Crystal record: SrRhNiBi2 (P4/nmm)

SrRhNiBi2 was modelled from SrRhNiSb2 (P4/nmm) by replacing Sb by Bi.

Method
r2SCAN: meta-GGA DFT (VASP), gave the structure
PBEsol: plane-wave DFT (VASP), relaxed for itself
SevenNet-l3i5: machine-learned potential, relaxed for itself

Computing times, on virtual CPUs of a shared Intel Xeon server
Method | k-points | One run
r2SCAN (VASP) | 8×8×3 | not given
r2SCAN (GPAW) | 8×8×3 | 4.6 min on 8 CPUs
PBEsol (VASP) | 8×8×3 | not given
TPSS (VASP) | 8×8×3 | not given
mBEEF (VASP) | 8×8×3 | not given
SevenNet-l3i5 | n/a | under 1 s on 1 CPU
PBEsol+DMFT (w2dynamics) | 8×8×4 | not given
One run is the wall time to compute the 10-atom cell from scratch, at fixed geometry with those k-points, plus any analysis of its bands, orbitals and charges, which differs between methods. DMFT's k-points and times are for primitive cells, which can have fewer atoms, and one run covers its bands and all the iterations of its loop.

The properties listed below are for a state with no moment on Ni. The density of states is a broadened average over interpolated bands, and can be 20% or more from the value at the Fermi level itself.

Structure
The crystal is tetragonal (P4/nmm). Its primitive cell in extended XYZ format, in Å:
10
Lattice="4.7141 0 0 0 4.7141 0 0 0 10.4643" pbc="T T T"
Ni 2.357 0 6.485
Ni 0 2.357 3.98
Sr 2.357 0 2.534
Sr 0 2.357 7.93
Rh 0 0 0
Rh 2.357 2.357 0
Bi 0 0 5.232
Bi 2.357 2.357 5.232
Bi 2.357 0 9.077
Bi 0 2.357 1.388

Properties
Property | Method and value
Formation energy (eV/atom) | r2SCAN gives −0.406, PBEsol gives −0.378, SevenNet-l3i5 gives −0.373
Volume per atom (Å³) | r2SCAN gives 23.25, PBEsol gives 22.66, SevenNet-l3i5 gives 23.74
Density of states within 0.4 eV of E_F (states/eV per atom) | r2SCAN gives 0.63, PBEsol gives 0.65

It has no band gap in r2SCAN, and the states at the Fermi level are mainly Rh d and Ni d. Dynamical mean-field theory (PBEsol+DMFT in w2dynamics; U = 8.5 eV and J = 0.93 eV on Ni d; U = 4.5 eV and J = 0.67 eV on Rh d) describes the paramagnet at 600 K. Such results depend on U and J. The paramagnet is a Fermi liquid. It has a mass enhancement of 1.2 and no large unscreened d moment.

Stability
At 0 K, SevenNet-l3i5 finds a vibration that is very soft or unstable.